Relaxed structures: Sc2GaAlN4

Biaxial strain was applied to Sc2GaAlN4 in the (001) plane. Positive strain is tensile. The atoms and the rest of the lattice relaxed, so that the only stress is the imposed one.

Sc2GaAlN4 (P4/mmm), -2.4% biaxial strain in the (001) plane, relaxed in HSE06 (VASP):
{"group": "P4/mmm", "cell": {"a": 2.994, "c": 8.872}, "sites": [["Al", "1b", 0, 0, 0.5], ["Ga", "1a", 0, 0, 0], ["N", "1c", 0.5, 0.5, 0], ["N", "1d", 0.5, 0.5, 0.5], ["N", "2g", 0, 0, 0.2586], ["Sc", "2h", 0.5, 0.5, 0.2539]]}

Sc2GaAlN4 (P4/mmm), -2.4% biaxial strain in the (001) plane, relaxed in PBEsol (Quantum ESPRESSO):
{"group": "P4/mmm", "cell": {"a": 2.984, "c": 8.862}, "sites": [["Al", "1b", 0, 0, 0.5], ["Ga", "1a", 0, 0, 0], ["N", "1c", 0.5, 0.5, 0], ["N", "1d", 0.5, 0.5, 0.5], ["N", "2g", 0, 0, 0.259], ["Sc", "2h", 0.5, 0.5, 0.2536]]}

Sc2GaAlN4 (P4/mmm), -2.4% biaxial strain in the (001) plane, relaxed in r2SCAN (VASP):
{"group": "P4/mmm", "cell": {"a": 3.001, "c": 8.897}, "sites": [["Al", "1b", 0, 0, 0.5], ["Ga", "1a", 0, 0, 0], ["N", "1c", 0.5, 0.5, 0], ["N", "1d", 0.5, 0.5, 0.5], ["N", "2g", 0, 0, 0.2595], ["Sc", "2h", 0.5, 0.5, 0.2539]]}

Sc2GaAlN4 (P4/mmm), -1.2% biaxial strain in the (001) plane, relaxed in HSE06 (VASP):
{"group": "P4/mmm", "cell": {"a": 3.031, "c": 8.788}, "sites": [["Al", "1b", 0, 0, 0.5], ["Ga", "1a", 0, 0, 0], ["N", "1c", 0.5, 0.5, 0], ["N", "1d", 0.5, 0.5, 0.5], ["N", "2g", 0, 0, 0.2584], ["Sc", "2h", 0.5, 0.5, 0.2537]]}

Sc2GaAlN4 (P4/mmm), -1.2% biaxial strain in the (001) plane, relaxed in PBEsol (Quantum ESPRESSO):
{"group": "P4/mmm", "cell": {"a": 3.02, "c": 8.782}, "sites": [["Al", "1b", 0, 0, 0.5], ["Ga", "1a", 0, 0, 0], ["N", "1c", 0.5, 0.5, 0], ["N", "1d", 0.5, 0.5, 0.5], ["N", "2g", 0, 0, 0.2587], ["Sc", "2h", 0.5, 0.5, 0.2534]]}

Sc2GaAlN4 (P4/mmm), -1.2% biaxial strain in the (001) plane, relaxed in r2SCAN (VASP):
{"group": "P4/mmm", "cell": {"a": 3.038, "c": 8.815}, "sites": [["Al", "1b", 0, 0, 0.5], ["Ga", "1a", 0, 0, 0], ["N", "1c", 0.5, 0.5, 0], ["N", "1d", 0.5, 0.5, 0.5], ["N", "2g", 0, 0, 0.2592], ["Sc", "2h", 0.5, 0.5, 0.2537]]}

Sc2GaAlN4 (P4/mmm), +1.2% biaxial strain in the (001) plane, relaxed in HSE06 (VASP):
{"group": "P4/mmm", "cell": {"a": 3.105, "c": 8.635}, "sites": [["Al", "1b", 0, 0, 0.5], ["Ga", "1a", 0, 0, 0], ["N", "1c", 0.5, 0.5, 0], ["N", "1d", 0.5, 0.5, 0.5], ["N", "2g", 0, 0, 0.2579], ["Sc", "2h", 0.5, 0.5, 0.2532]]}

Sc2GaAlN4 (P4/mmm), +1.2% biaxial strain in the (001) plane, relaxed in PBEsol (Quantum ESPRESSO):
{"group": "P4/mmm", "cell": {"a": 3.094, "c": 8.635}, "sites": [["Al", "1b", 0, 0, 0.5], ["Ga", "1a", 0, 0, 0], ["N", "1c", 0.5, 0.5, 0], ["N", "1d", 0.5, 0.5, 0.5], ["N", "2g", 0, 0, 0.2582], ["Sc", "2h", 0.5, 0.5, 0.2529]]}

Sc2GaAlN4 (P4/mmm), +1.2% biaxial strain in the (001) plane, relaxed in r2SCAN (VASP):
{"group": "P4/mmm", "cell": {"a": 3.112, "c": 8.663}, "sites": [["Al", "1b", 0, 0, 0.5], ["Ga", "1a", 0, 0, 0], ["N", "1c", 0.5, 0.5, 0], ["N", "1d", 0.5, 0.5, 0.5], ["N", "2g", 0, 0, 0.2588], ["Sc", "2h", 0.5, 0.5, 0.2532]]}

Sc2GaAlN4 (P4/mmm), +2.4% biaxial strain in the (001) plane, relaxed in HSE06 (VASP):
{"group": "P4/mmm", "cell": {"a": 3.142, "c": 8.565}, "sites": [["Al", "1b", 0, 0, 0.5], ["Ga", "1a", 0, 0, 0], ["N", "1c", 0.5, 0.5, 0], ["N", "1d", 0.5, 0.5, 0.5], ["N", "2g", 0, 0, 0.2577], ["Sc", "2h", 0.5, 0.5, 0.2529]]}

Sc2GaAlN4 (P4/mmm), +2.4% biaxial strain in the (001) plane, relaxed in PBEsol (Quantum ESPRESSO):
{"group": "P4/mmm", "cell": {"a": 3.131, "c": 8.568}, "sites": [["Al", "1b", 0, 0, 0.5], ["Ga", "1a", 0, 0, 0], ["N", "1c", 0.5, 0.5, 0], ["N", "1d", 0.5, 0.5, 0.5], ["N", "2g", 0, 0, 0.2579], ["Sc", "2h", 0.5, 0.5, 0.2526]]}

Sc2GaAlN4 (P4/mmm), +2.4% biaxial strain in the (001) plane, relaxed in r2SCAN (VASP):
{"group": "P4/mmm", "cell": {"a": 3.149, "c": 8.594}, "sites": [["Al", "1b", 0, 0, 0.5], ["Ga", "1a", 0, 0, 0], ["N", "1c", 0.5, 0.5, 0], ["N", "1d", 0.5, 0.5, 0.5], ["N", "2g", 0, 0, 0.2586], ["Sc", "2h", 0.5, 0.5, 0.2529]]}

Sc2GaAlN4 (P4/mmm), +2.4% biaxial strain in the (001) plane, other dimensions held, relaxed in HSE06 (VASP):
{"group": "P4/mmm", "cell": {"a": 3.142, "c": 8.709}, "sites": [["Al", "1b", 0, 0, 0.5], ["Ga", "1a", 0, 0, 0], ["N", "1c", 0.5, 0.5, 0], ["N", "1d", 0.5, 0.5, 0.5], ["N", "2g", 0, 0, 0.2584], ["Sc", "2h", 0.5, 0.5, 0.2536]]}

Sc2GaAlN4 (P4/mmm), +2.4% biaxial strain in the (001) plane, other dimensions held, relaxed in PBEsol (Quantum ESPRESSO):
{"group": "P4/mmm", "cell": {"a": 3.131, "c": 8.707}, "sites": [["Al", "1b", 0, 0, 0.5], ["Ga", "1a", 0, 0, 0], ["N", "1c", 0.5, 0.5, 0], ["N", "1d", 0.5, 0.5, 0.5], ["N", "2g", 0, 0, 0.2586], ["Sc", "2h", 0.5, 0.5, 0.2532]]}

Sc2GaAlN4 (P4/mmm), +2.4% biaxial strain in the (001) plane, other dimensions held, relaxed in r2SCAN (VASP):
{"group": "P4/mmm", "cell": {"a": 3.149, "c": 8.737}, "sites": [["Al", "1b", 0, 0, 0.5], ["Ga", "1a", 0, 0, 0], ["N", "1c", 0.5, 0.5, 0], ["N", "1d", 0.5, 0.5, 0.5], ["N", "2g", 0, 0, 0.2593], ["Sc", "2h", 0.5, 0.5, 0.2536]]}
